Computed properties of C2H7N3Se2 (P-1)

C2H7N3Se2 was built from C2H7N3O2 (P-1) by replacing O by Se.

How was it computed?
We optimised the atoms and lattice with plane-wave r2SCAN+D3(BJ) in our DFT code, keeping the symmetry. For comparison we relaxed it with the hybrid HSE06+D3(BJ) (our DFT code).

Computing times, on virtual CPUs of a shared AMD EPYC server
Method | k-points | One run
r2SCAN+D3(BJ) (our DFT code) | 8×6×4 | 3.4 min on 2 CPUs
r2SCAN+D3(BJ) (VASP) | 8×6×4 | not given
r2SCAN (our DFT code) | 8×6×4 | 2.6 min on 2 CPUs
DD-r2SCANH (our DFT code) | 3×2×2 | 85 s on 2 CPUs
HSE06+D3(BJ) (our DFT code) | 4×3×2 | 1.8 min on 2 CPUs
One run is the wall time to compute the 28-atom cell from scratch, at fixed geometry with those k-points, plus any analysis of its bands, orbitals and charges, which differs between methods. One run of DD-r2SCANH (our DFT code) leaves out the run for its permittivity. Semilocal runs correct the energies, forces and stresses of HSE06+D3(BJ) (our DFT code) for a coarse k-mesh, and a single run's time leaves them out.

An atom moved by 1.2 Å as the cell relaxed, so its bonds may not be those that it was built with. The formation energy's elemental references include diamond-cubic C. HSE06+D3(BJ) (our DFT code): In tests on layered crystals, this functional made a layer's own lattice about 1% too small, and put the layers about 3% too close. The HSE06+D3(BJ) k-mesh is coarse, which can put its gap about 0.05 eV off.

What does the calculation predict?
Property | r2SCAN+D3(BJ) | HSE06+D3(BJ)
Band gap (eV) | 1.19 | 1.92
Formation energy (eV/atom) | 0.010 | 0.020
Volume per atom (Å³) | 10.41 | 10.35

In r2SCAN+D3(BJ) the gap is nearly direct; the valence edge is mainly Se p; the conduction edge is mainly N p. The machine-learned potential MACE-MPA-0+D3(BJ) has no result, as it relaxes the crystal to another structure.

What is known of its stability?
At 0 K, rVV10 in our DFT code finds no imaginary vibration at the zone centre.

Where are the atoms?
The crystal is triclinic, P-1 (No. 2), with a = 4.695 Å, b = 7.207 Å, c = 8.922 Å, α = 78.3°, β = 85.3°, γ = 80.7°. Its sites are H 2i (0.462, 0.608, 0.322), 2i (0.209, 0.485, 0.440), 2i (0.339, 0.206, 0.299), 2i (0.606, 0.248, 0.410), 2i (0.826, 0.417, 0.166), 2i (0.819, 0.182, 0.185), 2i (0.586, 0.334, 0.073); C 2i (0.318, 0.501, 0.326), 2i (0.482, 0.308, 0.309); N 2i (0.031, 0.260, 0.787), 2i (0.107, 0.574, 0.210), 2i (0.690, 0.315, 0.173); Se 2i (0.301, 0.145, 0.949), 2i (0.008, 0.888, 0.356).